Relaxed structures: GeSi3C3Sn

In GeSi3C3Sn, a fraction x of the Ge atoms was replaced by Pb. Every composition used one cell of 16 atoms with 2 of these sites, and the atoms and the lattice relaxed.

PbGeSi6C6Sn2 (Pm), unstable to distortion according to a learned potential, relaxed in r2SCAN (VASP):
{"group": "Pm", "cell": {"a": 5.966, "b": 3.212, "c": 12.502, "beta": 93.05}, "sites": [["C", "1a", 0.6538, 0, 0.2724], ["C", "1a", 0.9946, 0, 0.5095], ["C", "1b", 0.1068, 0.5, 0.3057], ["C", "1b", 0.4444, 0.5, 0.5089], ["C", "1b", 0.6156, 0.5, 0.9437], ["C", "1b", 0.8132, 0.5, 0.7032], ["Ge", "1a", 0.3043, 0, 0.7533], ["Pb", "1a", 0.0933, 0, 0.0385], ["Si", "1a", 0.4705, 0, 0.9317], ["Si", "1a", 0.9564, 0, 0.6577], ["Si", "1a", 0.9612, 0, 0.2557], ["Si", "1b", 0.1364, 0.5, 0.458], ["Si", "1b", 0.5117, 0.5, 0.655], ["Si", "1b", 0.8587, 0.5, 0.8618], ["Sn", "1a", 0.637, 0, 0.443], ["Sn", "1b", 0.4423, 0.5, 0.2058]]}

PbGeSi6C6Sn2 (Pm), unstable to distortion according to a learned potential, relaxed in PBE (VASP):
{"group": "Pm", "cell": {"a": 5.973, "b": 3.225, "c": 12.667, "beta": 92.73}, "sites": [["C", "1a", 0.653, 0, 0.2736], ["C", "1a", 0.9929, 0, 0.509], ["C", "1b", 0.1067, 0.5, 0.3075], ["C", "1b", 0.4411, 0.5, 0.5097], ["C", "1b", 0.6271, 0.5, 0.9408], ["C", "1b", 0.8093, 0.5, 0.7004], ["Ge", "1a", 0.2968, 0, 0.7566], ["Pb", "1a", 0.0934, 0, 0.0399], ["Si", "1a", 0.4796, 0, 0.9321], ["Si", "1a", 0.9527, 0, 0.6557], ["Si", "1a", 0.9623, 0, 0.2577], ["Si", "1b", 0.1345, 0.5, 0.4585], ["Si", "1b", 0.5068, 0.5, 0.6549], ["Si", "1b", 0.869, 0.5, 0.856], ["Sn", "1a", 0.6347, 0, 0.4436], ["Sn", "1b", 0.4401, 0.5, 0.2079]]}

PbGeSi6C6Sn2 (Pm), unstable to distortion according to a learned potential, relaxed in LDA (CP2K):
{"group": "Pm", "cell": {"a": 5.875, "b": 3.182, "c": 12.232, "beta": 93.05}, "sites": [["C", "1a", 0.6504, 0, 0.2694], ["C", "1a", 0.993, 0, 0.5083], ["C", "1b", 0.1061, 0.5, 0.3024], ["C", "1b", 0.4466, 0.5, 0.5077], ["C", "1b", 0.6186, 0.5, 0.9481], ["C", "1b", 0.8143, 0.5, 0.7051], ["Ge", "1a", 0.3047, 0, 0.7571], ["Pb", "1a", 0.0896, 0, 0.0364], ["Si", "1a", 0.4715, 0, 0.9382], ["Si", "1a", 0.9577, 0, 0.6586], ["Si", "1a", 0.9603, 0, 0.2511], ["Si", "1b", 0.1363, 0.5, 0.4566], ["Si", "1b", 0.5104, 0.5, 0.6564], ["Si", "1b", 0.8632, 0.5, 0.8641], ["Sn", "1a", 0.6357, 0, 0.4415], ["Sn", "1b", 0.4416, 0.5, 0.2032]]}

PbSi3C3Sn (Pm), unstable to distortion according to a learned potential, relaxed in r2SCAN (VASP):
{"group": "Pm", "cell": {"a": 5.763, "b": 3.227, "c": 13.467, "beta": 96.05}, "sites": [["C", "1a", 0.7114, 0, 0.7185], ["C", "1a", 0.9812, 0, 0.5029], ["C", "1b", 0.1664, 0.5, 0.6937], ["C", "1b", 0.4259, 0.5, 0.4973], ["C", "1b", 0.6226, 0.5, 0.0714], ["C", "1b", 0.7319, 0.5, 0.3227], ["Pb", "1a", 0.0896, 0, 0.943], ["Pb", "1a", 0.2198, 0, 0.19], ["Si", "1a", 0.0338, 0, 0.7417], ["Si", "1a", 0.5872, 0, 0.0006], ["Si", "1a", 0.8939, 0, 0.3664], ["Si", "1b", 0.1399, 0.5, 0.5518], ["Si", "1b", 0.4202, 0.5, 0.3605], ["Si", "1b", 0.808, 0.5, 0.1885], ["Sn", "1a", 0.6355, 0, 0.5613], ["Sn", "1b", 0.5327, 0.5, 0.7858]]}

PbSi3C3Sn (Pm), unstable to distortion according to a learned potential, relaxed in PBE (VASP):
{"group": "Pm", "cell": {"a": 5.795, "b": 3.244, "c": 13.555, "beta": 95.46}, "sites": [["C", "1a", 0.7081, 0, 0.7192], ["C", "1a", 0.982, 0, 0.5028], ["C", "1b", 0.1621, 0.5, 0.6929], ["C", "1b", 0.4268, 0.5, 0.4975], ["C", "1b", 0.6214, 0.5, 0.0721], ["C", "1b", 0.7369, 0.5, 0.3226], ["Pb", "1a", 0.0879, 0, 0.9428], ["Pb", "1a", 0.2262, 0, 0.1894], ["Si", "1a", 0.03, 0, 0.7408], ["Si", "1a", 0.5835, 0, 0.0019], ["Si", "1a", 0.8979, 0, 0.3664], ["Si", "1b", 0.1391, 0.5, 0.5513], ["Si", "1b", 0.4248, 0.5, 0.3608], ["Si", "1b", 0.8121, 0.5, 0.1876], ["Sn", "1a", 0.6351, 0, 0.5618], ["Sn", "1b", 0.526, 0.5, 0.786]]}

PbSi3C3Sn (Pm), unstable to distortion according to a learned potential, relaxed in LDA (CP2K):
{"group": "Pm", "cell": {"a": 5.648, "b": 3.185, "c": 13.217, "beta": 95.64}, "sites": [["C", "1a", 0.7043, 0, 0.7195], ["C", "1a", 0.9807, 0, 0.5049], ["C", "1b", 0.1647, 0.5, 0.6974], ["C", "1b", 0.4282, 0.5, 0.498], ["C", "1b", 0.6241, 0.5, 0.0681], ["C", "1b", 0.7373, 0.5, 0.3216], ["Pb", "1a", 0.0847, 0, 0.9455], ["Pb", "1a", 0.2254, 0, 0.1867], ["Si", "1a", 0.0287, 0, 0.7448], ["Si", "1a", 0.5848, 0, 0.9957], ["Si", "1a", 0.9015, 0, 0.3664], ["Si", "1b", 0.1399, 0.5, 0.5539], ["Si", "1b", 0.4196, 0.5, 0.359], ["Si", "1b", 0.8131, 0.5, 0.1857], ["Sn", "1a", 0.6339, 0, 0.5617], ["Sn", "1b", 0.5292, 0.5, 0.787]]}
